Ge7C (P-43m)

Ge7C was built from Si (Fd-3m) by replacing 87.5% of the Si by Ge in an ordered pattern, then replacing Si by C.

PBE: plane-wave DFT (GPAW), gave the structure
SevenNet-l3i5: machine-learned potential, relaxed for itself
r2SCAN: meta-GGA DFT (VASP), relaxed for itself
PBEsol: plane-wave DFT (VASP), relaxed for itself

Computing times, on virtual CPUs of a shared server
Method | k-points | One run
PBE (GPAW) | 6×6×6 | 36 s on 2 CPUs
r2SCAN (VASP) | 6×6×6 | not given
SevenNet-l3i5 | n/a | under 1 s on 1 CPU
One run is the wall time to compute the 8-atom cell from scratch, at fixed geometry with those k-points, plus any analysis of its bands, orbitals and charges, which differs between methods.

The density of states is a broadened average over interpolated bands, and can be 20% or more from the value at the Fermi level itself. The formation energy's elemental references include diamond-cubic C.

{"space_group": "P-43m (No. 215)", "abc_angstrom": [5.486, 5.486, 5.486], "angles": [90, 90, 90], "sites": [["Ge", "4e", 0.2246, 0.2246, 0.2246], ["Ge", "3c", 0, 0.5, 0.5], ["C", "1a", 0, 0, 0]]}

Property | PBE | SevenNet-l3i5 | r2SCAN | PBEsol
Formation energy (eV/atom) | 0.304 | 0.277 | 0.306 | 0.306
Volume per atom (Å³) | 20.64 | 21.00 | 19.86 | 20.01
Bulk modulus (GPa) | n/a | 62 | n/a | n/a
Density of states at E_F (states/eV per atom) | 0.11 | n/a | 0.08 | 0.11
Shear modulus (GPa) | n/a | 20 | n/a | n/a
Highest phonon at Γ (cm⁻¹) | 478 | 504 | n/a | n/a

It has no band gap in PBE, and the states at the Fermi level are mainly Ge p. Local-orbital PBEsol in the program SIESTA disagrees on the shear modulus, giving 48 GPa. The tight-binding model GFN1-xTB disagrees on the highest TO phonon at Γ, giving 311 cm⁻¹.

At 0 K, PBE finds no imaginary vibration at the zone centre. In PBE it is unstable against its elements.